Relaxed structures: Sc3VRu4

Films of Sc3VRu4 with (110) faces were cut to different thicknesses. Each has the bulk's composition, and bare surfaces. The in-plane lattice was held at the bulk's, and all atoms relaxed.

Sc3VRu4 (P4/mmm), relaxed in PBEsol:
{"group": "P4/mmm", "cell": {"a": 3.096, "c": 12.631}, "sites": [["Ru", "2h", 0.5, 0.5, 0.1286], ["Ru", "2h", 0.5, 0.5, 0.3888], ["Sc", "1a", 0, 0, 0], ["Sc", "2g", 0, 0, 0.2517], ["V", "1b", 0, 0, 0.5]]}

The (110) surface of Sc3VRu4 (P4/mmm), 4.4 Å film, relaxed in r2SCAN:
16
Lattice="12.7387 0 0 0 4.4117 0 0 0 15.1894" pbc="T T F"
Sc 3.578 2.206 5.905
Sc 9.161 2.206 5.905
Sc 0 2.206 6.436
Ru 4.951 0 6.68
Ru 7.787 0 6.68
V 6.369 2.206 6.674
Ru 2.119 0 7.159
Ru 10.62 0 7.159
Ru 2.119 2.206 8.031
Ru 10.62 2.206 8.031
V 6.369 0 8.515
Ru 4.951 2.206 8.51
Ru 7.787 2.206 8.51
Sc 0 0 8.753
Sc 3.578 0 9.284
Sc 9.161 0 9.284

The (110) surface of Sc3VRu4 (P4/mmm), 4.4 Å film, relaxed in PBEsol:
16
Lattice="12.6312 0 0 0 4.3789 0 0 0 15.1894" pbc="T T F"
Sc 3.542 2.189 5.892
Sc 9.09 2.189 5.892
Sc 0 2.189 6.45
Ru 4.893 0 6.689
Ru 7.738 0 6.689
V 6.316 2.189 6.674
Ru 2.117 0 7.149
Ru 10.515 0 7.149
Ru 2.117 2.189 8.04
Ru 10.515 2.189 8.04
V 6.316 0 8.516
Ru 4.893 2.189 8.501
Ru 7.738 2.189 8.501
Sc 0 0 8.74
Sc 3.542 0 9.297
Sc 9.09 0 9.297

The (110) surface of Sc3VRu4 (P4/mmm), 6.6 Å film, relaxed in r2SCAN:
24
Lattice="12.7387 0 0 0 4.4117 0 0 0 17.3789" pbc="T T F"
Sc 3.261 2.206 6.337
Sc 9.478 2.206 6.337
Ru 1.624 0 6.489
Ru 11.115 0 6.489
Sc 0 2.206 6.455
Ru 5.006 0 6.675
Ru 7.732 0 6.675
V 6.369 2.206 6.754
Sc 0 0 8.689
Sc 3.156 0 8.689
V 6.369 0 8.689
Sc 9.583 0 8.689
Ru 1.65 2.206 8.689
Ru 4.883 2.206 8.689
Ru 7.856 2.206 8.689
Ru 11.088 2.206 8.689
V 6.369 2.206 10.625
Ru 5.006 0 10.704
Ru 7.732 0 10.704
Ru 1.624 0 10.89
Ru 11.115 0 10.89
Sc 0 2.206 10.924
Sc 3.261 2.206 11.042
Sc 9.478 2.206 11.042

The (110) surface of Sc3VRu4 (P4/mmm), 6.6 Å film, relaxed in PBEsol:
24
Lattice="12.6312 0 0 0 4.3789 0 0 0 17.3789" pbc="T T F"
Sc 3.225 2.189 6.34
Sc 9.406 2.189 6.34
Ru 1.612 0 6.524
Ru 11.019 0 6.524
Sc 0 2.189 6.461
Ru 4.952 0 6.686
Ru 7.679 0 6.686
V 6.316 2.189 6.768
Sc 0 0 8.689
Sc 3.13 0 8.689
V 6.316 0 8.689
Sc 9.501 0 8.689
Ru 1.639 2.189 8.689
Ru 4.826 2.189 8.689
Ru 7.805 2.189 8.689
Ru 10.992 2.189 8.689
V 6.316 2.189 10.611
Ru 4.952 0 10.693
Ru 7.679 0 10.693
Ru 1.612 0 10.855
Ru 11.019 0 10.855
Sc 0 2.189 10.918
Sc 3.225 2.189 11.039
Sc 9.406 2.189 11.039

The (110) surface of Sc3VRu4 (P4/mmm), 8.8 Å film, relaxed in r2SCAN:
32
Lattice="12.7387 0 0 0 4.4117 0 0 0 19.5683" pbc="T T F"
Sc 3.301 2.206 6.346
Sc 9.437 2.206 6.346
Ru 1.637 0 6.447
Ru 11.101 0 6.447
Sc 0 2.206 6.42
Ru 5.022 0 6.703
Ru 7.717 0 6.703
V 6.369 2.206 6.798
Sc 0 0 8.647
Sc 3.148 0 8.644
Sc 9.591 0 8.644
Ru 1.627 2.206 8.626
Ru 11.112 2.206 8.626
V 6.369 0 8.701
Ru 4.909 2.206 8.718
Ru 7.83 2.206 8.718
Ru 1.627 0 10.943
Ru 4.909 0 10.851
Ru 7.83 0 10.851
Ru 11.112 0 10.943
Sc 0 2.206 10.922
Sc 3.148 2.206 10.924
V 6.369 2.206 10.868
Sc 9.591 2.206 10.924
V 6.369 0 12.771
Ru 5.022 2.206 12.865
Ru 7.717 2.206 12.865
Sc 0 0 13.148
Ru 1.637 2.206 13.122
Ru 11.101 2.206 13.122
Sc 3.301 0 13.222
Sc 9.437 0 13.222

The (110) surface of Sc3VRu4 (P4/mmm), 8.8 Å film, relaxed in PBEsol:
32
Lattice="12.6312 0 0 0 4.3789 0 0 0 19.5683" pbc="T T F"
Sc 0 2.189 6.433
Sc 3.263 2.189 6.361
Sc 9.368 2.189 6.361
Ru 1.626 0 6.494
Ru 11.006 0 6.494
Ru 4.966 0 6.719
Ru 7.665 0 6.719
V 6.316 2.189 6.815
Ru 1.613 2.189 8.63
Ru 11.018 2.189 8.63
Sc 0 0 8.658
Sc 3.121 0 8.655
V 6.316 0 8.704
Sc 9.511 0 8.655
Ru 4.858 2.189 8.723
Ru 7.773 2.189 8.723
Ru 4.858 0 10.845
Ru 7.773 0 10.845
Ru 1.613 0 10.938
Ru 11.018 0 10.938
Sc 0 2.189 10.911
Sc 3.121 2.189 10.914
V 6.316 2.189 10.865
Sc 9.511 2.189 10.914
V 6.316 0 12.753
Ru 4.966 2.189 12.849
Ru 7.665 2.189 12.849
Sc 0 0 13.135
Ru 1.626 2.189 13.075
Ru 11.006 2.189 13.075
Sc 3.263 0 13.207
Sc 9.368 0 13.207

The (110) surface of Sc3VRu4 (P4/mmm), 10.9 Å film, relaxed in r2SCAN:
40
Lattice="12.7387 0 0 0 4.4117 0 0 0 21.7577" pbc="T T F"
Ru 1.638 0 6.412
Ru 11.101 0 6.412
Sc 0 2.206 6.376
Sc 3.292 2.206 6.35
Sc 9.447 2.206 6.35
Ru 5.015 0 6.729
Ru 7.723 0 6.729
V 6.369 2.206 6.827
Sc 0 0 8.602
Sc 3.154 0 8.642
Sc 9.585 0 8.642
Ru 1.631 2.206 8.589
Ru 11.108 2.206 8.589
Ru 4.913 2.206 8.735
Ru 7.826 2.206 8.735
V 6.369 0 8.762
Ru 1.607 0 10.879
Ru 4.932 0 10.879
Ru 7.807 0 10.879
Ru 11.131 0 10.879
Sc 0 2.206 10.879
Sc 3.147 2.206 10.879
V 6.369 2.206 10.879
Sc 9.592 2.206 10.879
V 6.369 0 12.996
Ru 4.913 2.206 13.022
Ru 7.826 2.206 13.022
Sc 3.154 0 13.116
Sc 9.585 0 13.116
Sc 0 0 13.156
Ru 1.631 2.206 13.169
Ru 11.108 2.206 13.169
V 6.369 2.206 14.931
Ru 5.015 0 15.029
Ru 7.723 0 15.029
Ru 1.638 0 15.346
Ru 11.101 0 15.346
Sc 0 2.206 15.381
Sc 3.292 2.206 15.407
Sc 9.447 2.206 15.407

The (110) surface of Sc3VRu4 (P4/mmm), 10.9 Å film, relaxed in PBEsol:
40
Lattice="12.6312 0 0 0 4.3789 0 0 0 21.7577" pbc="T T F"
Sc 0 2.189 6.4
Sc 3.26 2.189 6.372
Sc 9.371 2.189 6.372
Ru 1.626 0 6.47
Ru 11.005 0 6.47
Ru 4.963 0 6.751
Ru 7.668 0 6.751
V 6.316 2.189 6.851
Sc 0 0 8.621
Ru 1.616 2.189 8.605
Ru 11.015 2.189 8.605
Sc 3.129 0 8.66
Sc 9.502 0 8.66
Ru 4.859 2.189 8.747
Ru 7.772 2.189 8.747
V 6.316 0 8.775
Ru 1.594 0 10.879
Ru 4.883 0 10.879
Ru 7.748 0 10.879
Ru 11.037 0 10.879
Sc 0 2.189 10.879
Sc 3.121 2.189 10.879
V 6.316 2.189 10.879
Sc 9.51 2.189 10.879
V 6.316 0 12.983
Ru 4.859 2.189 13.011
Ru 7.772 2.189 13.011
Sc 0 0 13.137
Sc 3.129 0 13.098
Sc 9.502 0 13.098
Ru 1.616 2.189 13.153
Ru 11.015 2.189 13.153
V 6.316 2.189 14.906
Ru 4.963 0 15.007
Ru 7.668 0 15.007
Ru 1.626 0 15.288
Ru 11.005 0 15.288
Sc 0 2.189 15.358
Sc 3.26 2.189 15.386
Sc 9.371 2.189 15.386
